Gd3Pt3Ga8 (Immm)

The starting structure is that of Tm3Rh3Ga8 (Immm), with Tm replaced by Gd, and Rh replaced by Pt.

VASP relaxed the atoms and the lattice in PBE+U, with PBE PAW potentials (Ga_d, Gd, Pt), a 520 eV cutoff, Gaussian smearing of 0.1 eV, U = 6 eV on Gd f and 7×7×7 k-points along the computed cell's own vectors. The spins are collinear and spin–orbit coupling is left out, so no moment has an orbital part. An atom's moment is the part within a sphere round it, so the atoms' moments needn't add up to the cell's. In a test, a search of spin orders like the one below ended with antiparallel spins for three in four known antiferromagnets, and with parallel ones for seven in eight ferromagnets.

Computing times, on virtual CPUs of a shared Intel Xeon server
Method | k-points | Work | Runs | Total CPU time
PBE+U (VASP) | 7×7×7 | 1 cell of 14 atoms, relaxed | 7 | 34 h
A total includes any relaxation, mostly from another method's geometry, and further runs for band edges, spin states, other properties or references, whose cells and meshes can differ.

The PBE+U formation energy is against the pure elements, each relaxed by the same method, and has no fitted corrections. In a test on known compounds, such values lay typically 0.05 eV per atom from measured enthalpies, and over 0.18 in one case of ten. It doesn't show whether the crystal is stable against other compounds.

The crystal is orthorhombic, Immm (No. 71), with a = 4.262 Å, b = 9.998 Å, c = 12.365 Å. These and the sites are of the conventional cell, and the computed one has 14 atoms.

Element | Site | Position | Spin moment in PBE+U (μB)
Ga | 8l | 0, 0.2814, 0.3714 | −0.02
Ga | 8l | 0, 0.3724, 0.1675 | −0.02
Gd | 2c | 0, 0, 1/2 | 6.94
Gd | 4i | 0, 0, 0.1785 | 6.91
Pt | 2b | 1/2, 0, 0 | −0.02
Pt | 4g | 0, 0.2167, 0 | −0.03

Property | Method and value
Net spin moment of the 14-atom cell | PBE+U gives 21.45 μB
Formation energy | PBE+U gives −0.741 eV/atom
Volume | PBE+U gives 18.82 Å³ per atom

In PBE+U the state given has parallel spins, and no gap or one of under 0.1 eV. Its spins started with sizes of 7 μB on Gd. The crystal was first relaxed from a start with parallel spins, and two other patterns of signs were then tried at that geometry. The first state is the one given. The nearest other had antiparallel spins that cancel, and lay 2 meV per atom of Gd above it. So small a difference leaves the true order open. The relaxation kept the symmetry of the atoms and their starting spins. Any distortions of under 0.02 Å were then averaged out.